Crystal record: Ta2Nb3VAsP5 (Cm)

This crystal was modelled from Ta2Nb4AsP5 (Cm; itself made from NbP by substitution) by replacing 25% of the Nb by V in an ordered pattern.

How was it computed?
r2SCAN: meta-GGA DFT (our DFT code), gave the structure
HSE06: hybrid DFT (our DFT code), at the r2SCAN geometry
PBEsol: plane-wave DFT (our DFT code), relaxed for itself

Computing times, on virtual CPUs of a shared Intel Xeon server
Method | k-points | One run
r2SCAN (our DFT code) | 10×10×3 | 2.8 min on 2 CPUs
r2SCAN (GPAW) | 10×10×3 | not given
PBEsol (our DFT code) | 10×10×3 | 3 min on 1 CPU
HSE06 (our DFT code) | 10×10×3 | 2.1 min on 8 CPUs
One run is the wall time to compute the 12-atom cell from scratch, at fixed geometry with those k-points, plus any analysis of its bands, orbitals and charges, which differs between methods.

The formation energy's elemental references include orthorhombic P. HSE06 tends to make a metal's bands too wide and its moments too large, so a GGA is often nearer to measurement. The density of states is a broadened average over interpolated bands, and can be 20% or more from the value at the Fermi level itself.

Where are the atoms?
The crystal is monoclinic (Cm). Its primitive cell in extended XYZ format, in Å:
12
Lattice="0 -3.3262 0 -5.9299 1.6631 -0.0028 2.7872 0 -9.575" pbc="T T T"
P -2.316 -1.663 -9.262
P -1.797 -1.663 -0.49
P -3.183 -1.663 -6.218
P -4.07 -1.663 -2.906
P -0.885 -1.663 -3.714
As 0.06 -1.663 -6.952
V -3.582 0 -8.006
Nb -0.455 0 -8.848
Nb -4.505 0 -4.776
Nb -1.386 0 -5.562
Ta -5.468 0 -1.578
Ta -2.246 0 -2.366

What does the calculation predict?
Method | Formation energy (eV/atom) | Volume per atom (Å³) | Density of states within 0.4 eV of E_F (states/eV per atom)
r2SCAN | −0.967 | 15.74 | 0.26
HSE06 | n/a | n/a | 0.19
PBEsol | −0.972 | 15.38 | 0.28

It has no band gap in r2SCAN, and the states at the Fermi level are mainly Nb d, V d and Ta d. It has none in HSE06 either.

What is known of its stability?
At 0 K, the machine-learned potential SevenNet-0 finds no imaginary vibration in a supercell of 24 atoms. Its r2SCAN energy of mixing from Ta2Nb4AsP5 and Ta2V4AsP5 in the Cm structure is +15 meV/atom.